Relaxed structures: Ba3S2Se

In Ba3S2Se, every Ba atom was replaced by Ca or Sr. Each began in the structure of Ba3S2Se, and the atoms and the lattice relaxed within its symmetry.

Ba3S2Se (P-3m1), relaxed in WC (GPAW):
{"group": "P-3m1", "cell": {"a": 4.539, "c": 11.127}, "sites": [["Ba", "1a", 0, 0, 0], ["Ba", "2d", "1/3", "2/3", 0.3259], ["S", "2d", "1/3", "2/3", 0.8369], ["Se", "1b", 0, 0, 0.5]]}

Ba3S2Se (P-3m1), relaxed in MS-B86bl (VASP):
{"group": "P-3m1", "cell": {"a": 4.625, "c": 11.339}, "sites": [["Ba", "1a", 0, 0, 0], ["Ba", "2d", "1/3", "2/3", 0.3262], ["S", "2d", "1/3", "2/3", 0.8368], ["Se", "1b", 0, 0, 0.5]]}

Ca3S2Se (P-3m1), relaxed in WC (GPAW):
{"group": "P-3m1", "cell": {"a": 4.042, "c": 9.911}, "sites": [["Ca", "1a", 0, 0, 0], ["Ca", "2d", "1/3", "2/3", 0.3251], ["S", "2d", "1/3", "2/3", 0.8373], ["Se", "1b", 0, 0, 0.5]]}

Ca3S2Se (P-3m1), relaxed in MS-B86bl (VASP):
{"group": "P-3m1", "cell": {"a": 4.136, "c": 10.155}, "sites": [["Ca", "1a", 0, 0, 0], ["Ca", "2d", "1/3", "2/3", 0.3256], ["S", "2d", "1/3", "2/3", 0.8371], ["Se", "1b", 0, 0, 0.5]]}

Sr3S2Se (P-3m1), relaxed in WC (GPAW):
{"group": "P-3m1", "cell": {"a": 4.278, "c": 10.488}, "sites": [["S", "2d", "1/3", "2/3", 0.8371], ["Se", "1b", 0, 0, 0.5], ["Sr", "1a", 0, 0, 0], ["Sr", "2d", "1/3", "2/3", 0.3257]]}

Sr3S2Se (P-3m1), relaxed in MS-B86bl (VASP):
{"group": "P-3m1", "cell": {"a": 4.375, "c": 10.725}, "sites": [["S", "2d", "1/3", "2/3", 0.8369], ["Se", "1b", 0, 0, 0.5], ["Sr", "1a", 0, 0, 0], ["Sr", "2d", "1/3", "2/3", 0.326]]}

Sr3S2Se (P-3m1), held on the lattice of Ba3S2Se, relaxed in r2SCAN (VASP):
{"group": "P-3m1", "cell": {"a": 4.592, "c": 11.255}, "sites": [["S", "2d", "1/3", "2/3", 0.8368], ["Se", "1b", 0, 0, 0.5], ["Sr", "1a", 0, 0, 0], ["Sr", "2d", "1/3", "2/3", 0.3266]]}

Sr3S2Se (P-3m1), held on the lattice of Ba3S2Se, relaxed in PBEsol (Quantum ESPRESSO):
{"group": "P-3m1", "cell": {"a": 4.534, "c": 11.114}, "sites": [["S", "2d", "1/3", "2/3", 0.8369], ["Se", "1b", 0, 0, 0.5], ["Sr", "1a", 0, 0, 0], ["Sr", "2d", "1/3", "2/3", 0.3263]]}

Sr3S2Se (P-3m1), held on the lattice of Ba3S2Se, relaxed in WC (GPAW):
{"group": "P-3m1", "cell": {"a": 4.539, "c": 11.127}, "sites": [["S", "2d", "1/3", "2/3", 0.8368], ["Se", "1b", 0, 0, 0.5], ["Sr", "1a", 0, 0, 0], ["Sr", "2d", "1/3", "2/3", 0.3263]]}

Sr3S2Se (P-3m1), held on the lattice of Ba3S2Se, relaxed in MS-B86bl (VASP):
{"group": "P-3m1", "cell": {"a": 4.625, "c": 11.339}, "sites": [["S", "2d", "1/3", "2/3", 0.8367], ["Se", "1b", 0, 0, 0.5], ["Sr", "1a", 0, 0, 0], ["Sr", "2d", "1/3", "2/3", 0.3266]]}
